Relaxed structures: SnF4

In SnF4, a fraction x of the Sn atoms was replaced by Ti. Every composition used one cell of 10 atoms with 2 of these sites, and the atoms and the lattice relaxed.

SnF4 (started in I4/mmm), relaxed in vdW-DF-cx (SIESTA):
{"group": "Fmmm", "cell": {"a": 5.907, "b": 5.917, "c": 7.951}, "sites": [["F", "8e", 0.25, 0.25, 0], ["F", "8i", 0, 0, 0.2422], ["Sn", "4a", 0, 0, 0]]}

TiSnF8 (Cmmm), relaxed in LDA (GPAW):
{"group": "Cmmm", "cell": {"a": 5.544, "b": 7.541, "c": 5.57}, "sites": [["F", "4i", 0, 0.2357, 0], ["F", "4j", 0, 0.2521, 0.5], ["F", "8o", 0.2445, 0, 0.2418], ["Sn", "2c", 0, 0.5, 0.5], ["Ti", "2a", 0, 0, 0]]}

TiSnF8 (Cmmm), relaxed in vdW-DF-cx (SIESTA):
{"group": "Cmmm", "cell": {"a": 5.708, "b": 7.987, "c": 5.728}, "sites": [["F", "4i", 0, 0.2243, 0], ["F", "4j", 0, 0.2595, 0.5], ["F", "8o", 0.242, 0, 0.2396], ["Sn", "2c", 0, 0.5, 0.5], ["Ti", "2a", 0, 0, 0]]}

TiF4 (I4/mmm), relaxed in PBE+D3(BJ) (VASP) (doubtful):
{"group": "I4/mmm", "cell": {"a": 3.914, "c": 8.283}, "sites": [["F", "4c", 0, 0.5, 0], ["F", "4e", 0, 0, 0.2164], ["Ti", "2a", 0, 0, 0]]}

TiF4 (started in I4/mmm), relaxed in vdW-DF-cx (SIESTA):
{"group": "Fmmm", "cell": {"a": 5.522, "b": 5.523, "c": 8.196}, "sites": [["F", "8e", 0.25, 0.25, 0], ["F", "8i", 0, 0, 0.2179], ["Ti", "4a", 0, 0, 0]]}
